Li18Ga5Si3 (P3m1)

This crystal was derived from Li9Ge4 (P63/mmc) by replacing 37.5% of the Ge by Si in an ordered pattern, then replacing Ge by Ga.

How was it computed?
Structure relaxed by PBE in the program GPAW. Relaxed separately: the machine-learned potential PET-OMat-S.

Computing times, on virtual CPUs of a shared server
Method | k-points | One run
PBE (GPAW) | 9×9×2 | 2.1 min on 6 CPUs
r2SCAN (VASP) | 9×9×2 | not given
PET-OMat-S | n/a | under 1 s on 1 CPU
One run is the wall time to compute the 26-atom cell from scratch, at fixed geometry with those k-points, plus any analysis of its bands, orbitals and charges, which differs between methods.

The density of states is a broadened average over interpolated bands, and can be 20% or more from the value at the Fermi level itself.

What does the calculation predict?
Property | PBE | PET-OMat-S
Formation energy (eV/atom) | −0.235 | −0.248
Volume per atom (Å³) | 16.05 | 15.79
Bulk modulus (GPa) | n/a | 31
Density of states within 0.4 eV of E_F (states/eV per atom) | 0.30 | n/a

It has no band gap in PBE, and the states at the Fermi level are mainly Ga p, Li p and Si p.

What is known of its stability?
At 0 K, PET-OMat-S finds no imaginary vibration at the zone centre.

Where are the atoms?
The crystal is trigonal (P3m1). Its primitive cell in fractional coordinates:
a, b, c = 4.455, 4.455, 24.28 Å; α, β, γ = 90°, 90°, 120°
Li 0.6667 0.3333 0.2537
Li 0.3333 0.6667 0.7508
Li 0.3333 0.6667 0.5174
Li 0.6667 0.3333 0.4868
Li 0.6667 0.3333 0.0131
Li 0.3333 0.6667 0.984
Li 0.3333 0.6667 0.6259
Li 0.6667 0.3333 0.3644
Li 0.6667 0.3333 0.5908
Li 0.3333 0.6667 0.4043
Li 0.3333 0.6667 0.096
Li 0.6667 0.3333 0.9099
Li 0 0 0.8331
Li 0 0 0.1725
Li 0 0 0.3145
Li 0 0 0.6681
Li 0.3333 0.6667 0.8752
Li 0.6667 0.3333 0.13
Si 0 0 0.5525
Si 0 0 0.9496
Si 0.3333 0.6667 0.3012
Ga 0 0 0.4486
Ga 0 0 0.0533
Ga 0.6667 0.3333 0.6996
Ga 0.3333 0.6667 0.2032
Ga 0.6667 0.3333 0.8017